Relaxed structures: Zr2NbRh

Films of Zr2NbRh with (110) faces were cut to different thicknesses. Each has the bulk's composition, and bare surfaces. The in-plane lattice was held at the bulk's, and all atoms relaxed.

Zr2NbRh (P4/mmm), relaxed in PBEsol:
{"group": "P4/mmm", "cell": {"a": 3.291, "c": 6.762}, "sites": [["Nb", "1c", 0.5, 0.5, 0], ["Rh", "1d", 0.5, 0.5, 0.5], ["Zr", "2g", 0, 0, 0.2616]]}

Zr2NbRh (P4/mmm), relaxed in r2SCAN+SOC:
{"group": "P4/mmm", "cell": {"a": 3.315, "c": 6.879}, "sites": [["Nb", "1c", 0.5, 0.5, 0], ["Rh", "1d", 0.5, 0.5, 0.5], ["Zr", "2g", 0, 0, 0.2628]]}

The (110) surface of Zr2NbRh (P4/mmm), 4.7 Å film, relaxed in r2SCAN:
8
Lattice="6.8789 0 0 0 4.6885 0 0 0 15.3274" pbc="T T F"
Zr 1.888 2.344 6.394
Zr 4.991 2.344 6.394
Rh 3.439 0 6.778
Nb 0 0 6.919
Nb 0 2.344 8.408
Rh 3.439 2.344 8.549
Zr 1.888 0 8.934
Zr 4.991 0 8.934

The (110) surface of Zr2NbRh (P4/mmm), 4.7 Å film, relaxed in PBEsol:
8
Lattice="6.7617 0 0 0 4.6546 0 0 0 15.3274" pbc="T T F"
Zr 1.834 2.327 6.401
Zr 4.927 2.327 6.401
Rh 3.381 0 6.786
Nb 0 0 6.91
Nb 0 2.327 8.418
Rh 3.381 2.327 8.541
Zr 1.834 0 8.926
Zr 4.927 0 8.926

The (110) surface of Zr2NbRh (P4/mmm), 4.7 Å film, relaxed in r2SCAN+SOC:
8
Lattice="6.8792 0 0 0 4.6886 0 0 0 15.3274" pbc="T T F"
Zr 1.888 2.344 6.393
Zr 4.991 2.344 6.393
Rh 3.44 0 6.777
Nb 0 0 6.919
Nb 0 2.344 8.409
Rh 3.44 2.344 8.55
Zr 1.888 0 8.934
Zr 4.991 0 8.934

The (110) surface of Zr2NbRh (P4/mmm), 7.0 Å film, relaxed in r2SCAN:
12
Lattice="6.8789 0 0 0 4.6885 0 0 0 17.6547" pbc="T T F"
Zr 1.808 2.344 6.489
Zr 5.07 2.344 6.489
Nb 0 0 6.645
Rh 3.439 0 6.694
Zr 1.826 0 8.827
Zr 5.053 0 8.827
Nb 0 2.344 8.827
Rh 3.439 2.344 8.827
Nb 0 0 11.01
Rh 3.439 0 10.961
Zr 1.808 2.344 11.166
Zr 5.07 2.344 11.166

The (110) surface of Zr2NbRh (P4/mmm), 7.0 Å film, relaxed in PBEsol:
12
Lattice="6.7617 0 0 0 4.6546 0 0 0 17.6547" pbc="T T F"
Zr 1.765 2.327 6.509
Zr 4.997 2.327 6.509
Nb 0 0 6.612
Rh 3.381 0 6.707
Zr 1.763 0 8.827
Zr 4.998 0 8.827
Nb 0 2.327 8.827
Rh 3.381 2.327 8.827
Rh 3.381 0 10.948
Nb 0 0 11.043
Zr 1.765 2.327 11.146
Zr 4.997 2.327 11.146

The (110) surface of Zr2NbRh (P4/mmm), 7.0 Å film, relaxed in r2SCAN+SOC:
12
Lattice="6.8792 0 0 0 4.6886 0 0 0 17.6547" pbc="T T F"
Zr 1.809 2.344 6.488
Zr 5.07 2.344 6.488
Nb 0 0 6.646
Rh 3.44 0 6.694
Zr 1.827 0 8.827
Zr 5.053 0 8.827
Nb 0 2.344 8.827
Rh 3.44 2.344 8.827
Nb 0 0 11.009
Rh 3.44 0 10.961
Zr 1.809 2.344 11.166
Zr 5.07 2.344 11.166

The (110) surface of Zr2NbRh (P4/mmm), 9.3 Å film, relaxed in r2SCAN:
16
Lattice="6.8789 0 0 0 4.6885 0 0 0 19.9821" pbc="T T F"
Zr 1.853 2.344 6.418
Zr 5.026 2.344 6.418
Rh 3.439 0 6.693
Nb 0 0 6.806
Nb 0 2.344 8.679
Rh 3.439 2.344 8.718
Zr 1.837 0 8.862
Zr 5.042 0 8.862
Zr 1.837 2.344 11.121
Zr 5.042 2.344 11.121
Nb 0 0 11.303
Rh 3.439 0 11.264
Nb 0 2.344 13.176
Rh 3.439 2.344 13.289
Zr 1.853 0 13.564
Zr 5.026 0 13.564

The (110) surface of Zr2NbRh (P4/mmm), 9.3 Å film, relaxed in PBEsol:
16
Lattice="6.7617 0 0 0 4.6546 0 0 0 19.9821" pbc="T T F"
Zr 1.805 2.327 6.443
Zr 4.957 2.327 6.443
Rh 3.381 0 6.711
Nb 0 0 6.814
Nb 0 2.327 8.691
Rh 3.381 2.327 8.716
Zr 1.798 0 8.873
Zr 4.964 0 8.873
Zr 1.798 2.327 11.109
Zr 4.964 2.327 11.109
Nb 0 0 11.291
Rh 3.381 0 11.266
Nb 0 2.327 13.168
Rh 3.381 2.327 13.271
Zr 1.805 0 13.539
Zr 4.957 0 13.539

The (110) surface of Zr2NbRh (P4/mmm), 9.3 Å film, relaxed in r2SCAN+SOC:
16
Lattice="6.8792 0 0 0 4.6886 0 0 0 19.9821" pbc="T T F"
Zr 1.853 2.344 6.418
Zr 5.026 2.344 6.418
Rh 3.44 0 6.693
Nb 0 0 6.804
Nb 0 2.344 8.679
Rh 3.44 2.344 8.718
Zr 1.837 0 8.862
Zr 5.042 0 8.862
Zr 1.837 2.344 11.12
Zr 5.042 2.344 11.12
Nb 0 0 11.303
Rh 3.44 0 11.264
Nb 0 2.344 13.178
Rh 3.44 2.344 13.289
Zr 1.853 0 13.564
Zr 5.026 0 13.564

The (110) surface of Zr2NbRh (P4/mmm), 11.6 Å film, relaxed in r2SCAN:
20
Lattice="6.8789 0 0 0 4.6885 0 0 0 22.3094" pbc="T T F"
Zr 1.854 2.344 6.416
Zr 5.025 2.344 6.416
Rh 3.439 0 6.681
Nb 0 0 6.77
Nb 0 2.344 8.67
Rh 3.439 2.344 8.726
Zr 1.844 0 8.849
Zr 5.035 0 8.849
Nb 0 0 11.155
Rh 3.439 0 11.155
Zr 1.778 2.344 11.155
Zr 5.101 2.344 11.155
Zr 1.844 0 13.461
Zr 5.035 0 13.461
Nb 0 2.344 13.64
Rh 3.439 2.344 13.584
Nb 0 0 15.539
Rh 3.439 0 15.629
Zr 1.854 2.344 15.894
Zr 5.025 2.344 15.894

The (110) surface of Zr2NbRh (P4/mmm), 11.6 Å film, relaxed in PBEsol:
20
Lattice="6.7617 0 0 0 4.6546 0 0 0 22.3094" pbc="T T F"
Zr 1.801 2.327 6.451
Zr 4.96 2.327 6.451
Rh 3.381 0 6.706
Nb 0 0 6.756
Nb 0 2.327 8.706
Rh 3.381 2.327 8.746
Zr 1.786 0 8.859
Zr 4.975 0 8.859
Nb 0 0 11.155
Rh 3.381 0 11.155
Zr 1.745 2.327 11.155
Zr 5.017 2.327 11.155
Zr 1.786 0 13.45
Zr 4.975 0 13.45
Nb 0 2.327 13.604
Rh 3.381 2.327 13.563
Nb 0 0 15.554
Rh 3.381 0 15.603
Zr 1.801 2.327 15.858
Zr 4.96 2.327 15.858

The (110) surface of Zr2NbRh (P4/mmm), 11.6 Å film, relaxed in r2SCAN+SOC:
20
Lattice="6.8792 0 0 0 4.6886 0 0 0 22.3094" pbc="T T F"
Zr 1.854 2.344 6.416
Zr 5.026 2.344 6.416
Rh 3.44 0 6.68
Nb 0 0 6.769
Nb 0 2.344 8.671
Rh 3.44 2.344 8.725
Zr 1.844 0 8.849
Zr 5.036 0 8.849
Nb 0 0 11.155
Rh 3.44 0 11.155
Zr 1.778 2.344 11.155
Zr 5.101 2.344 11.155
Zr 1.844 0 13.461
Zr 5.036 0 13.461
Nb 0 2.344 13.639
Rh 3.44 2.344 13.584
Nb 0 0 15.541
Rh 3.44 0 15.629
Zr 1.854 2.344 15.894
Zr 5.026 2.344 15.894
